Relaxed structures: Zn3P2

In Zn3P2, one P atom in 16 (site 1 of 3) was replaced by Cl, Sb or Te. All runs used one cell of 40 atoms, in which the atoms and the lattice relaxed.

Cl substituting for P (site 1 of 3) in Zn3P2 (P42/nmc), 1 in 16, relaxed in r2SCAN:
{"group": "Pmm2", "cell": {"a": 8.056, "b": 8.136, "c": 11.308}, "sites": [["Cl", "1a", 0, 0, 0.7728], ["P", "1a", 0, 0, 0.2439], ["P", "1b", 0, 0.5, 0.2547], ["P", "1b", 0, 0.5, 0.764], ["P", "1c", 0.5, 0, 0.2489], ["P", "1c", 0.5, 0, 0.7456], ["P", "1d", 0.5, 0.5, 0.2562], ["P", "1d", 0.5, 0.5, 0.7431], ["P", "4i", 0.2419, 0.2443, 0.502], ["P", "4i", 0.2604, 0.2554, 0.0017], ["Zn", "2e", 0.2166, 0, 0.1013], ["Zn", "2e", 0.2637, 0, 0.6286], ["Zn", "2e", 0.2735, 0, 0.3799], ["Zn", "2f", 0.2238, 0.5, 0.1191], ["Zn", "2f", 0.2614, 0.5, 0.8564], ["Zn", "2f", 0.2823, 0.5, 0.3956], ["Zn", "2g", 0, 0.2465, 0.3494], ["Zn", "2g", 0, 0.2502, 0.9096], ["Zn", "2g", 0, 0.3142, 0.6046], ["Zn", "2h", 0.5, 0.217, 0.8803], ["Zn", "2h", 0.5, 0.253, 0.1528], ["Zn", "2h", 0.5, 0.2907, 0.6004]]}

Cl substituting for P (site 1 of 3) in Zn3P2 (P42/nmc), 1 in 16, relaxed in PBEsol:
{"group": "Pmm2", "cell": {"a": 8.011, "b": 8.071, "c": 11.235}, "sites": [["Cl", "1a", 0, 0, 0.7726], ["P", "1a", 0, 0, 0.2416], ["P", "1b", 0, 0.5, 0.2543], ["P", "1b", 0, 0.5, 0.765], ["P", "1c", 0.5, 0, 0.2487], ["P", "1c", 0.5, 0, 0.745], ["P", "1d", 0.5, 0.5, 0.2594], ["P", "1d", 0.5, 0.5, 0.7418], ["P", "4i", 0.2418, 0.2442, 0.5015], ["P", "4i", 0.2613, 0.255, 0.0017], ["Zn", "2e", 0.2245, 0, 0.1043], ["Zn", "2e", 0.2606, 0, 0.6293], ["Zn", "2e", 0.2698, 0, 0.3784], ["Zn", "2f", 0.2276, 0.5, 0.1198], ["Zn", "2f", 0.2621, 0.5, 0.858], ["Zn", "2f", 0.2737, 0.5, 0.3926], ["Zn", "2g", 0, 0.2451, 0.3507], ["Zn", "2g", 0, 0.2517, 0.9096], ["Zn", "2g", 0, 0.312, 0.6062], ["Zn", "2h", 0.5, 0.2223, 0.8779], ["Zn", "2h", 0.5, 0.2546, 0.1516], ["Zn", "2h", 0.5, 0.2856, 0.6011]]}

Cl substituting for P (site 1 of 3) in Zn3P2 (P42/nmc), 1 in 16, relaxed in r2SCAN+SOC:
{"group": "Pmm2", "cell": {"a": 8.056, "b": 8.135, "c": 11.309}, "sites": [["Cl", "1a", 0, 0, 0.7729], ["P", "1a", 0, 0, 0.244], ["P", "1b", 0, 0.5, 0.2546], ["P", "1b", 0, 0.5, 0.7639], ["P", "1c", 0.5, 0, 0.2488], ["P", "1c", 0.5, 0, 0.7456], ["P", "1d", 0.5, 0.5, 0.2561], ["P", "1d", 0.5, 0.5, 0.7432], ["P", "4i", 0.242, 0.2443, 0.502], ["P", "4i", 0.2605, 0.2554, 0.0017], ["Zn", "2e", 0.2165, 0, 0.1013], ["Zn", "2e", 0.2636, 0, 0.6286], ["Zn", "2e", 0.2737, 0, 0.3799], ["Zn", "2f", 0.2239, 0.5, 0.1191], ["Zn", "2f", 0.2613, 0.5, 0.8564], ["Zn", "2f", 0.2825, 0.5, 0.3956], ["Zn", "2g", 0, 0.2466, 0.3494], ["Zn", "2g", 0, 0.2504, 0.9096], ["Zn", "2g", 0, 0.3142, 0.6045], ["Zn", "2h", 0.5, 0.2169, 0.8803], ["Zn", "2h", 0.5, 0.253, 0.1528], ["Zn", "2h", 0.5, 0.2907, 0.6005]]}

Sb substituting for P (site 1 of 3) in Zn3P2 (P42/nmc), 1 in 16, relaxed in r2SCAN:
{"group": "Pmm2", "cell": {"a": 8.074, "b": 8.098, "c": 11.401}, "sites": [["P", "1a", 0, 0, 0.7572], ["P", "1b", 0, 0.5, 0.2554], ["P", "1b", 0, 0.5, 0.7532], ["P", "1c", 0.5, 0, 0.2462], ["P", "1c", 0.5, 0, 0.7477], ["P", "1d", 0.5, 0.5, 0.2582], ["P", "1d", 0.5, 0.5, 0.742], ["P", "4i", 0.2462, 0.2443, 0.5024], ["P", "4i", 0.2588, 0.2612, 0.9968], ["Sb", "1a", 0, 0, 0.2338], ["Zn", "2e", 0.2472, 0, 0.6514], ["Zn", "2e", 0.2503, 0, 0.0929], ["Zn", "2e", 0.284, 0, 0.3876], ["Zn", "2f", 0.2162, 0.5, 0.1167], ["Zn", "2f", 0.2543, 0.5, 0.8475], ["Zn", "2f", 0.2815, 0.5, 0.3965], ["Zn", "2g", 0, 0.2106, 0.9018], ["Zn", "2g", 0, 0.2579, 0.3616], ["Zn", "2g", 0, 0.2809, 0.6188], ["Zn", "2h", 0.5, 0.2267, 0.8772], ["Zn", "2h", 0.5, 0.2562, 0.1505], ["Zn", "2h", 0.5, 0.2888, 0.602]]}

Sb substituting for P (site 1 of 3) in Zn3P2 (P42/nmc), 1 in 16, relaxed in PBEsol:
{"group": "Pmm2", "cell": {"a": 8.021, "b": 8.036, "c": 11.306}, "sites": [["P", "1a", 0, 0, 0.7579], ["P", "1b", 0, 0.5, 0.257], ["P", "1b", 0, 0.5, 0.756], ["P", "1c", 0.5, 0, 0.2485], ["P", "1c", 0.5, 0, 0.7477], ["P", "1d", 0.5, 0.5, 0.2593], ["P", "1d", 0.5, 0.5, 0.7381], ["P", "4i", 0.2452, 0.2445, 0.5027], ["P", "4i", 0.2588, 0.262, 0.9971], ["Sb", "1a", 0, 0, 0.2277], ["Zn", "2e", 0.2465, 0, 0.6492], ["Zn", "2e", 0.2586, 0, 0.0926], ["Zn", "2e", 0.2774, 0, 0.3862], ["Zn", "2f", 0.2212, 0.5, 0.1199], ["Zn", "2f", 0.2573, 0.5, 0.8491], ["Zn", "2f", 0.2765, 0.5, 0.3957], ["Zn", "2g", 0, 0.2165, 0.8998], ["Zn", "2g", 0, 0.2545, 0.3622], ["Zn", "2g", 0, 0.2777, 0.6213], ["Zn", "2h", 0.5, 0.2322, 0.8755], ["Zn", "2h", 0.5, 0.2563, 0.1492], ["Zn", "2h", 0.5, 0.2795, 0.6037]]}

Sb substituting for P (site 1 of 3) in Zn3P2 (P42/nmc), 1 in 16, relaxed in r2SCAN+SOC:
{"group": "Pmm2", "cell": {"a": 8.074, "b": 8.097, "c": 11.4}, "sites": [["P", "1a", 0, 0, 0.7571], ["P", "1b", 0, 0.5, 0.2555], ["P", "1b", 0, 0.5, 0.7532], ["P", "1c", 0.5, 0, 0.2462], ["P", "1c", 0.5, 0, 0.7477], ["P", "1d", 0.5, 0.5, 0.2581], ["P", "1d", 0.5, 0.5, 0.742], ["P", "4i", 0.2463, 0.2443, 0.5024], ["P", "4i", 0.2587, 0.2612, 0.9968], ["Sb", "1a", 0, 0, 0.2338], ["Zn", "2e", 0.2473, 0, 0.6514], ["Zn", "2e", 0.2502, 0, 0.0929], ["Zn", "2e", 0.2841, 0, 0.3876], ["Zn", "2f", 0.2161, 0.5, 0.1166], ["Zn", "2f", 0.2543, 0.5, 0.8476], ["Zn", "2f", 0.2816, 0.5, 0.3965], ["Zn", "2g", 0, 0.2105, 0.9017], ["Zn", "2g", 0, 0.2579, 0.3617], ["Zn", "2g", 0, 0.2809, 0.6188], ["Zn", "2h", 0.5, 0.2267, 0.8773], ["Zn", "2h", 0.5, 0.2562, 0.1504], ["Zn", "2h", 0.5, 0.2888, 0.6021]]}

Te substituting for P (site 1 of 3) in Zn3P2 (P42/nmc), 1 in 16, relaxed in r2SCAN:
{"group": "Pmm2", "cell": {"a": 8.079, "b": 8.117, "c": 11.391}, "sites": [["P", "1a", 0, 0, 0.2429], ["P", "1b", 0, 0.5, 0.2539], ["P", "1b", 0, 0.5, 0.761], ["P", "1c", 0.5, 0, 0.249], ["P", "1c", 0.5, 0, 0.7461], ["P", "1d", 0.5, 0.5, 0.2581], ["P", "1d", 0.5, 0.5, 0.7431], ["P", "4i", 0.2432, 0.2464, 0.499], ["P", "4i", 0.262, 0.2577, 0.0037], ["Te", "1a", 0, 0, 0.7645], ["Zn", "2e", 0.2164, 0, 0.1009], ["Zn", "2e", 0.2655, 0, 0.6308], ["Zn", "2e", 0.275, 0, 0.3799], ["Zn", "2f", 0.226, 0.5, 0.1212], ["Zn", "2f", 0.2597, 0.5, 0.8542], ["Zn", "2f", 0.2817, 0.5, 0.3937], ["Zn", "2g", 0, 0.2459, 0.3483], ["Zn", "2g", 0, 0.2541, 0.913], ["Zn", "2g", 0, 0.302, 0.6082], ["Zn", "2h", 0.5, 0.2175, 0.8816], ["Zn", "2h", 0.5, 0.2534, 0.1539], ["Zn", "2h", 0.5, 0.2913, 0.5996]]}

Te substituting for P (site 1 of 3) in Zn3P2 (P42/nmc), 1 in 16, relaxed in PBEsol:
{"group": "Pmm2", "cell": {"a": 8.028, "b": 8.077, "c": 11.286}, "sites": [["P", "1a", 0, 0, 0.2418], ["P", "1b", 0, 0.5, 0.2529], ["P", "1b", 0, 0.5, 0.7614], ["P", "1c", 0.5, 0, 0.249], ["P", "1c", 0.5, 0, 0.7443], ["P", "1d", 0.5, 0.5, 0.2598], ["P", "1d", 0.5, 0.5, 0.7424], ["P", "4i", 0.2432, 0.2468, 0.4986], ["P", "4i", 0.263, 0.257, 0.0035], ["Te", "1a", 0, 0, 0.7671], ["Zn", "2e", 0.2226, 0, 0.1033], ["Zn", "2e", 0.2627, 0, 0.6297], ["Zn", "2e", 0.2708, 0, 0.3789], ["Zn", "2f", 0.231, 0.5, 0.1219], ["Zn", "2f", 0.2602, 0.5, 0.8563], ["Zn", "2f", 0.2754, 0.5, 0.3918], ["Zn", "2g", 0, 0.2457, 0.3495], ["Zn", "2g", 0, 0.2581, 0.9133], ["Zn", "2g", 0, 0.2994, 0.6094], ["Zn", "2h", 0.5, 0.2218, 0.8783], ["Zn", "2h", 0.5, 0.2543, 0.153], ["Zn", "2h", 0.5, 0.2858, 0.6012]]}

Te substituting for P (site 1 of 3) in Zn3P2 (P42/nmc), 1 in 16, relaxed in r2SCAN+SOC:
{"group": "Pmm2", "cell": {"a": 8.078, "b": 8.116, "c": 11.391}, "sites": [["P", "1a", 0, 0, 0.243], ["P", "1b", 0, 0.5, 0.2539], ["P", "1b", 0, 0.5, 0.7609], ["P", "1c", 0.5, 0, 0.2489], ["P", "1c", 0.5, 0, 0.746], ["P", "1d", 0.5, 0.5, 0.2581], ["P", "1d", 0.5, 0.5, 0.7431], ["P", "4i", 0.2432, 0.2463, 0.499], ["P", "4i", 0.262, 0.2577, 0.0037], ["Te", "1a", 0, 0, 0.7647], ["Zn", "2e", 0.2164, 0, 0.1009], ["Zn", "2e", 0.2654, 0, 0.6308], ["Zn", "2e", 0.275, 0, 0.3798], ["Zn", "2f", 0.226, 0.5, 0.1212], ["Zn", "2f", 0.2597, 0.5, 0.8542], ["Zn", "2f", 0.2816, 0.5, 0.3937], ["Zn", "2g", 0, 0.2459, 0.3483], ["Zn", "2g", 0, 0.2543, 0.913], ["Zn", "2g", 0, 0.302, 0.6082], ["Zn", "2h", 0.5, 0.2175, 0.8816], ["Zn", "2h", 0.5, 0.2534, 0.1539], ["Zn", "2h", 0.5, 0.2913, 0.5996]]}
